MgZnPF (P-6m2)

This crystal was modelled from MgZnNF (P3m1; itself made from ZnO by substitution) by replacing N by P.

Method
We optimised the atoms and lattice with plane-wave PBEsol in VASP, keeping the symmetry. We then ran the hybrid HSE06 (VASP) on the result. For comparison we relaxed it with the machine-learned potential PET-MAD-S 1.6+D3(BJ).

Computing times, on virtual CPUs of a shared server
Method | k-points | One run
PBEsol (VASP) | 10×10×7 | 69 s on 1 CPU
HSE06 (VASP) | 6×6×4 | 3.6 min on 8 CPUs
PET-MAD-S 1.6+D3(BJ) | n/a | under 1 s on 1 CPU
One run is the wall time to compute the 4-atom cell from scratch, at fixed geometry with those k-points, plus any analysis of its bands, orbitals and charges, which differs between methods.

A machine-learned potential finds that this structure, once disturbed, distorts and gains at least 64 meV per atom. The formation energy's elemental references include orthorhombic P.

Structure
The crystal is hexagonal (P-6m2). Its primitive cell in POSCAR format:
MgZnPF
1.0
-1.9643 3.4023 0
-1.9643 -3.4023 0
0 0 5.1094
P F Mg Zn
1 1 1 1
Direct
0 0 0.9402
0.6667 0.3333 0.4402
0 0 0.4402
0.6667 0.3333 0.9402

Mg has 3 F at 2.27 and 2 P at 2.55 Å; Zn has 3 P at 2.27 Å.

Properties
Band gap (eV): PBEsol gives 0.18, HSE06 gives 1.08
Formation energy (eV/atom): PBEsol gives −1.323, PET-MAD-S 1.6+D3(BJ) gives −1.499
Volume per atom (Å³): PBEsol gives 17.07, PET-MAD-S 1.6+D3(BJ) gives 16.90
Highest TO phonon at Γ (cm⁻¹): PBEsol gives 377, PET-MAD-S 1.6+D3(BJ) gives 404

The PBEsol gap is so narrow that the bands may be crossed or inverted.

Stability
At 0 K, PBEsol finds it unstable, with imaginary vibration at the zone centre (down to 46i cm⁻¹), though local-orbital PBE+D3 in the program SIESTA finds no imaginary vibration at the zone centre.